Relaxed structures: Ag2BrCl3

In Ag2BrCl3, a fraction x of the Ag atoms was replaced by Cu. Every composition used one cell of 12 atoms with 4 of these sites, and the atoms and the lattice relaxed.

Ag2BrCl3 (Pm), relaxed in r2SCAN+D3(BJ) (VASP):
{"group": "Pm", "cell": {"a": 6.659, "b": 3.606, "c": 6.773, "beta": 114.64}, "sites": [["Ag", "1a", 0.0017, 0, 0.0028], ["Ag", "1b", 0.4926, 0.5, 0.5005], ["Br", "1a", 0.7625, 0, 0.4889], ["Cl", "1a", 0.242, 0, 0.5043], ["Cl", "1b", 0.2561, 0.5, 0.0042], ["Cl", "1b", 0.7456, 0.5, 0.9976]]}

Ag2BrCl3 (Pm), relaxed in rev-vdW-DF2 (VASP):
{"group": "Pm", "cell": {"a": 6.629, "b": 3.63, "c": 6.807, "beta": 114.32}, "sites": [["Ag", "1a", 0.0014, 0, 0.0016], ["Ag", "1b", 0.4921, 0.5, 0.5006], ["Br", "1a", 0.7648, 0, 0.4896], ["Cl", "1a", 0.2401, 0, 0.5047], ["Cl", "1b", 0.258, 0.5, 0.0035], ["Cl", "1b", 0.7441, 0.5, 0.9985]]}

CuAg3Br2Cl6 (Cm), relaxed in rev-vdW-DF2 (VASP) (doubtful: the cells may be in different spin or electronic states, so their differences needn't come from the stated change):
{"group": "Cm", "cell": {"a": 13.283, "b": 7.144, "c": 7.205, "beta": 121.33}, "sites": [["Ag", "2a", 0.0003, 0.5, 0.9982], ["Ag", "4b", 0.4953, 0.2559, 0.4993], ["Br", "2a", 0.1342, 0.5, 0.5071], ["Br", "2a", 0.1418, 0, 0.5114], ["Cl", "2a", 0.3633, 0.5, 0.4944], ["Cl", "2a", 0.3697, 0, 0.4987], ["Cl", "4b", 0.1211, 0.2247, 0.999], ["Cl", "4b", 0.3796, 0.2753, 0.9986], ["Cu", "2a", 0.0006, 0, 0.9994]]}

CuAgBrCl3 (P1), relaxed in rev-vdW-DF2 (VASP) (doubtful: the cells may be in different spin or electronic states, so their differences needn't come from the stated change):
12
Lattice="0.0052 -7.0783 0.0032 3.5779 -0.0054 6.1462 -6.5264 3.5441 -0.0192" pbc="T T T"
Cl -4.93 1.598 -0.005
Cl -3.104 -3.374 3.029
Cl -3.08 -0.143 3.021
Ag -4.679 1.764 3.046
Br 0.073 -3.673 3.142
Cu -4.674 -1.743 3.069
Br 0.107 0.14 3.13
Cl 1.961 -5.153 6.118
Cu 3.578 -3.564 6.144
Ag -2.946 -3.538 6.119
Cl 1.981 -1.953 6.129
Cl -1.33 -1.607 6.132

Cu3AgBr2Cl6 (Cm), spin-polarized, relaxed in rev-vdW-DF2 (VASP):
{"group": "Cm", "cell": {"a": 13.473, "b": 6.83, "c": 7.029, "beta": 121.12}, "sites": [["Ag", "2a", 0.2552, 0, 0.5027], ["Br", "4b", 0.117, 0.2669, 0.4868], ["Cl", "2a", 0.1329, 0, 0.9942], ["Cl", "2a", 0.1341, 0.5, 0.0033], ["Cl", "2a", 0.3659, 0.5, 0.0019], ["Cl", "2a", 0.3665, 0, 0.0077], ["Cl", "4b", 0.3778, 0.2689, 0.507], ["Cu", "2a", 0.2542, 0.5, 0.4968], ["Cu", "4b", 0.2497, 0.251, 0.0014]]}

Cu2BrCl3 (Pm), spin-polarized, relaxed in r2SCAN+D3(BJ) (VASP):
{"group": "Pm", "cell": {"a": 6.606, "b": 3.351, "c": 6.825, "beta": 118.12}, "sites": [["Br", "1a", 0.7485, 0, 0.268], ["Cl", "1a", 0.2391, 0, 0.7246], ["Cl", "1b", 0.2316, 0.5, 0.2206], ["Cl", "1b", 0.7716, 0.5, 0.7767], ["Cu", "1a", 0.0006, 0, 0.0002], ["Cu", "1b", 0.0067, 0.5, 0.5095]]}

Cu2BrCl3 (Pm), spin-polarized, relaxed in rev-vdW-DF2 (VASP) (doubtful):
{"group": "Pm", "cell": {"a": 6.644, "b": 3.345, "c": 6.757, "beta": 117.47}, "sites": [["Br", "1a", 0.7457, 0, 0.4861], ["Cl", "1a", 0.2625, 0, 0.5094], ["Cl", "1b", 0.2382, 0.5, 0.0036], ["Cl", "1b", 0.7637, 0.5, 0], ["Cu", "1a", 0.0003, 0, 0.0004], ["Cu", "1b", 0.4902, 0.5, 0.4989]]}
